Relaxed structures: TaPd9Ga2

In TaPd9Ga2, one Ga atom in 8 was replaced by Al or Hg. All runs used one cell of 48 atoms, in which the atoms and the lattice relaxed.

Al substituting for Ga in TaPd9Ga2 (P4/mmm), 1 in 8, relaxed in r2SCAN:
{"group": "I4mm", "cell": {"a": 7.823, "c": 23.31}, "sites": [["Al", "2a", 0, 0, 0.1729], ["Ga", "2a", 0, 0, 0.33], ["Ga", "2a", 0, 0, 0.6697], ["Ga", "2a", 0, 0, 0.8274], ["Ga", "4b", 0, 0.5, 0.1706], ["Ga", "4b", 0, 0.5, 0.3296], ["Pd", "8c", 0.24, 0.24, 0.1664], ["Pd", "8c", 0.241, 0.241, 0.8335], ["Pd", "8c", 0.2459, 0.2459, 0.5], ["Pd", "8d", 0, 0.2494, 0.0808], ["Pd", "8d", 0, 0.2496, 0.2532], ["Pd", "8d", 0, 0.2499, 0.9194], ["Pd", "8d", 0, 0.2502, 0.4159], ["Pd", "8d", 0, 0.2504, 0.5841], ["Pd", "8d", 0, 0.2505, 0.7464], ["Ta", "2a", 0, 0, 0.0004], ["Ta", "2a", 0, 0, 0.5001], ["Ta", "4b", 0, 0.5, 0.4999]]}

Al substituting for Ga in TaPd9Ga2 (P4/mmm), 1 in 8, relaxed in PBEsol:
{"group": "I4mm", "cell": {"a": 7.77, "c": 23.162}, "sites": [["Al", "2a", 0, 0, 0.1709], ["Ga", "2a", 0, 0, 0.3294], ["Ga", "2a", 0, 0, 0.6704], ["Ga", "2a", 0, 0, 0.8293], ["Ga", "4b", 0, 0.5, 0.1704], ["Ga", "4b", 0, 0.5, 0.3298], ["Pd", "8c", 0.2478, 0.2478, 0.1665], ["Pd", "8c", 0.2487, 0.2487, 0.8335], ["Pd", "8c", 0.2494, 0.2494, 0.5], ["Pd", "8d", 0, 0.2495, 0.2503], ["Pd", "8d", 0, 0.2495, 0.0825], ["Pd", "8d", 0, 0.2499, 0.4172], ["Pd", "8d", 0, 0.2499, 0.9177], ["Pd", "8d", 0, 0.2502, 0.7494], ["Pd", "8d", 0, 0.2502, 0.5828], ["Ta", "2a", 0, 0, 0.0004], ["Ta", "2a", 0, 0, 0.5001], ["Ta", "4b", 0, 0.5, 0.4998]]}

Hg substituting for Ga in TaPd9Ga2 (P4/mmm), 1 in 8, relaxed in r2SCAN:
{"group": "I4mm", "cell": {"a": 7.832, "c": 23.479}, "sites": [["Ga", "2a", 0, 0, 0.3268], ["Ga", "2a", 0, 0, 0.6723], ["Ga", "2a", 0, 0, 0.8308], ["Ga", "4b", 0, 0.5, 0.1713], ["Ga", "4b", 0, 0.5, 0.3298], ["Hg", "2a", 0, 0, 0.1673], ["Pd", "8c", 0.2388, 0.2388, 0.6663], ["Pd", "8c", 0.2448, 0.2448, 0.3346], ["Pd", "8c", 0.2474, 0.2474, 0.9992], ["Pd", "8d", 0, 0.248, 0.7533], ["Pd", "8d", 0, 0.2487, 0.5798], ["Pd", "8d", 0, 0.2498, 0.9167], ["Pd", "8d", 0, 0.25, 0.4188], ["Pd", "8d", 0, 0.255, 0.0815], ["Pd", "8d", 0, 0.2564, 0.2501], ["Ta", "2a", 0, 0, 0.0003], ["Ta", "2a", 0, 0, 0.4995], ["Ta", "4b", 0, 0.5, 0.4994]]}

Hg substituting for Ga in TaPd9Ga2 (P4/mmm), 1 in 8, relaxed in PBEsol:
{"group": "I4mm", "cell": {"a": 7.783, "c": 23.286}, "sites": [["Ga", "2a", 0, 0, 0.3281], ["Ga", "2a", 0, 0, 0.671], ["Ga", "2a", 0, 0, 0.8307], ["Ga", "4b", 0, 0.5, 0.1707], ["Ga", "4b", 0, 0.5, 0.3304], ["Hg", "2a", 0, 0, 0.1678], ["Pd", "8c", 0.2419, 0.2419, 0.6665], ["Pd", "8c", 0.2483, 0.2483, 0.3343], ["Pd", "8c", 0.249, 0.249, 0.9993], ["Pd", "8d", 0, 0.2483, 0.752], ["Pd", "8d", 0, 0.2489, 0.5808], ["Pd", "8d", 0, 0.2496, 0.9171], ["Pd", "8d", 0, 0.2499, 0.4177], ["Pd", "8d", 0, 0.2544, 0.0816], ["Pd", "8d", 0, 0.2556, 0.251], ["Ta", "2a", 0, 0, 0.0005], ["Ta", "2a", 0, 0, 0.4995], ["Ta", "4b", 0, 0.5, 0.4995]]}
